Crystal record: Zn2GaBiO6 (R3)

This crystal was built from Mg2GaBiO6 (R3) by replacing Mg by Zn.

VASP relaxed the cell in PBEsol, with PBE PAW potentials (O, Zn, Ga_d, Bi_d), a 520 eV cutoff, Gaussian smearing of 0.02 eV. A copy was also relaxed with the hybrid HSE06 (VASP), the machine-learned potential MACE-MPA-0 and r2SCAN (VASP).

Computing times, on virtual CPUs of a shared Intel Xeon server
Method | k-points | One run
PBEsol (VASP) | 6×6×6 | 2.2 min on 1 CPU
r2SCAN (VASP) | 6×6×6 | 2.9 min on 4 CPUs
TPSSh (VASP) | 3×3×3 | 3.1 min on 16 CPUs
HSE06 (VASP) | 3×3×3 | 2.6 min on 16 CPUs
MACE-MPA-0 | n/a | under 1 s on 1 CPU
One run is the wall time to compute the 10-atom cell from scratch, at fixed geometry with those k-points, plus any analysis of its bands, orbitals and charges, which differs between methods. Semilocal runs correct the energies, forces and stresses of TPSSh (VASP) and HSE06 (VASP) for a coarse k-mesh, and a single run's time leaves them out.

Spin-orbit coupling is left out of the properties listed below, though the crystal holds Bi. The HSE06 k-mesh is coarse, which can put its gap about 0.1 eV off.

Property | PBEsol | HSE06 | MACE-MPA-0 | r2SCAN
Band gap (eV) | 0.21 | 1.97 | n/a | 0.70
Formation energy (eV/atom) | −1.376 | −1.336 | −1.426 | −1.489
Volume per atom (Å³) | 11.11 | 11.04 | 11.56 | 11.10
Bulk modulus (GPa) | 172 | n/a | 164 | n/a
Harmonic-mean electron mass (m_e) | n/a | 0.229 | n/a | n/a
Shear modulus (GPa) | 67 | n/a | 59 | n/a

The PBEsol gap is so narrow that the bands may be crossed or inverted.

At 0 K, PBEsol finds no imaginary vibration at the zone centre.

{"space_group": "R3 (No. 146, hexagonal axes)", "abc_angstrom": [5.258, 5.258, 13.917], "angles": [90, 90, 120], "sites": [["O", "9b", 0.3015, 0.3183, 0.1033], ["O", "9b", 0.0412, 0.3759, 0.2653], ["Zn", "3a", 0, 0, 0.2162], ["Zn", "3a", 0, 0, 0.7196], ["Ga", "3a", 0, 0, 0.4994], ["Bi", "3a", 0, 0, 0.0002]]}

Zn has 6 O at 2.00 to 2.28 Å; Ga has 6 O at 1.96 to 2.06 Å; Bi has 6 O at 2.10 to 2.17 Å.